Relaxed structures: BaF2

The amount of Cs in BaF2 was varied, by putting it in place of one Ba atom in cells of 24 and 12 atoms. In each cell the atoms and the lattice relaxed.

Cs substituting for Ba in BaF2 (Fm-3m), 12.5% Cs, spin-polarized, relaxed in PBE (GPAW):
{"group": "Fm-3m", "cell": {"a": 12.678}, "sites": [["Ba", "4b", 0, 0, 0.5], ["Ba", "24d", 0, 0.25, 0.25], ["Cs", "4a", 0, 0, 0], ["F", "32f", 0.1231, 0.1231, 0.3769], ["F", "32f", 0.1339, 0.1339, 0.1339]]}

Cs substituting for Ba in BaF2 (Fm-3m), 25% Cs, spin-polarized, relaxed in PBE (GPAW):
{"group": "Pm-3m", "cell": {"a": 6.398}, "sites": [["Ba", "3c", 0, 0.5, 0.5], ["Cs", "1a", 0, 0, 0], ["F", "8g", 0.2635, 0.2635, 0.2635]]}
